Relaxed structures: Mg12AuIn3

One point defect at a time was put into Mg12AuIn3: Mg vacancy (site 5 of 5); Ar interstitial. The perfect cell has 32 atoms. Its lattice was held, and the atoms relaxed.

A neutral Mg vacancy (site 5 of 5) in Mg12AuIn3 (P4/mmm), 32-atom cell, relaxed in r2SCAN:
31
Lattice="-4.4146 4.4146 0 -4.4146 -4.4146 0 4.4146 0 17.5343" pbc="T T T"
Mg -4.415 0.034 0.001
Au -6.609 2.207 0.008
Au -2.22 2.207 0.008
Mg -4.415 4.38 0.001
Mg -4.415 -2.207 1.974
Mg -6.622 0 2.004
Mg -2.207 0 2.004
Mg -4.415 2.207 2.045
In -2.178 -2.207 4.272
Mg -4.415 -0.084 4.305
Mg 0 0.084 4.305
In -2.237 2.207 4.272
Mg -6.622 0 6.525
Mg -2.207 0 6.525
Mg -4.415 2.207 6.521
Mg -4.415 -0.084 8.726
Mg 0 0.084 8.726
In -2.175 -2.207 8.764
In -2.239 2.207 8.764
Mg 0 -2.207 10.978
Mg -2.207 0 11.002
Mg 2.207 0 11.002
Mg 0 2.207 11.016
In -2.2 -2.207 13.258
Mg -4.415 0.01 13.272
Mg 0 -0.01 13.272
In -2.214 2.207 13.258
Mg -2.207 0 15.537
Mg 2.207 0 15.537
Mg 0 2.207 15.51
Mg 0 -2.207 15.567

A neutral Mg vacancy (site 5 of 5) in Mg12AuIn3 (P4/mmm), 32-atom cell, relaxed in PBEsol:
31
Lattice="-4.3995 4.3995 0 -4.3995 -4.3995 0 4.3995 0 17.541" pbc="T T T"
Mg -4.4 0.04 0.001
Au -6.582 2.2 0.011
Au -2.217 2.2 0.011
Mg -4.4 4.359 0.001
Mg -4.4 -2.2 1.965
Mg -6.599 0 2.004
Mg -2.2 0 2.004
Mg -4.4 2.2 2.048
In -2.169 -2.2 4.278
Mg -4.4 -0.092 4.314
Mg 0 0.092 4.314
In -2.231 2.2 4.278
Mg -6.599 0 6.528
Mg -2.2 0 6.528
Mg -4.4 2.2 6.522
Mg -4.4 -0.09 8.722
Mg 0 0.09 8.722
In -2.168 -2.2 8.759
In -2.232 2.2 8.759
Mg 0 -2.2 10.979
Mg -2.2 0 11.002
Mg 2.2 0 11.002
Mg 0 2.2 11.02
In -2.192 -2.2 13.267
Mg -4.4 0.012 13.279
Mg 0 -0.012 13.279
In -2.208 2.2 13.267
Mg -2.2 0 15.546
Mg 2.2 0 15.546
Mg 0 2.2 15.516
Mg 0 -2.2 15.58

A neutral Ar interstitial in Mg12AuIn3 (P4/mmm), 32-atom cell, relaxed in r2SCAN:
33
Lattice="-4.4146 4.4146 0 -4.4146 -4.4146 0 4.4146 0 17.5343" pbc="T T T"
Mg -4.134 0.026 0.122
Au -6.506 -2.249 0.207
Au -2.092 -2.115 0.205
Mg -0.092 0.024 0.286
Mg -6.525 0.025 1.977
Mg -4.342 -2.155 2.102
Mg -4.342 2.204 2.103
Mg -2.17 0.024 2.243
Mg 0.079 0.023 4.216
In -2.194 -2.226 4.252
Mg -4.467 0.023 4.267
In -2.194 2.273 4.253
Mg -2.227 0.021 6.258
Mg -4.475 -2.199 6.368
Mg -4.474 2.242 6.369
Mg -6.703 0.023 6.498
Mg -4.311 0.02 8.403
In -2.361 -2.064 8.535
In -2.361 2.103 8.534
Mg -0.296 0.02 8.551
Mg 2.205 0.021 9.899
Mg -0.233 -2.427 10.795
Mg -0.263 2.463 10.792
Mg -2.313 0.002 11.036
Ar 1.026 0.055 12.031
Mg -4.371 0.018 13.382
In -2.009 -1.96 13.609
In -2.021 2.014 13.593
Mg -0.012 0.025 14.238
Mg 2.42 0.026 15.686
Mg 0.16 -2.284 15.851
Mg 0.157 2.334 15.85
Mg -2.173 0.027 16.058
